Relaxed structures: WMo3Se4Te4

The amount of As in WMo3Se4Te4 was varied, by putting it in place of one Te atom (site 4 of 4) in cells of 24 and 12 atoms. In each cell the atoms and the lattice relaxed.

As substituting for Te (site 4 of 4) in WMo3Se4Te4 (Pm), 12.5% As, spin-polarized, relaxed in rev-vdW-DF2 (VASP):
24
Lattice="-5.8987 -3.406 0.019 5.8987 -3.406 -0.019 -0.053 3.406 13.4861" pbc="T T T"
Te -2.002 -3.406 1.613
Te 3.883 -3.406 1.58
Se 0.963 -5.108 1.759
Se 0.963 -1.704 1.759
Mo -0.946 -5.116 3.434
Mo -4.017 -3.406 3.447
Mo 1.882 -3.406 3.43
Mo -0.946 -1.697 3.434
Se -4.929 -1.704 5.118
Se 0.97 -1.702 5.099
Te -1.987 -3.406 5.268
Te -1.994 0 5.279
Se 1.935 0 8.273
Se 1.924 -3.406 8.389
Se -1.014 -1.709 8.376
Se 4.884 -1.697 8.357
W 0.975 -1.616 9.976
Mo -1.967 0 9.995
Mo 3.84 0 9.977
W 0.975 1.616 9.976
As 1.938 0 11.725
Te -3.966 0 11.842
Te -1 -1.71 11.864
Te -1 1.71 11.864

As substituting for Te (site 4 of 4) in WMo3Se4Te4 (Pm), 25% As, relaxed in rev-vdW-DF2 (VASP):
12
Lattice="0 -3.4064 0 -5.8556 0 0.0621 0.1649 0 -13.3019" pbc="T T T"
Te -1.89 0 -11.791
Se -4.782 -1.703 -11.59
Mo -0.821 -1.703 -9.971
Mo -3.862 0 -9.927
Se -4.758 -1.703 -8.249
Te -1.833 0 -8.109
Se -3.858 0 -5.045
Se -0.906 -1.703 -4.943
Mo -1.992 0 -3.354
W -4.71 -1.703 -3.32
As -3.843 0 -1.606
Te -0.89 -1.703 -1.535
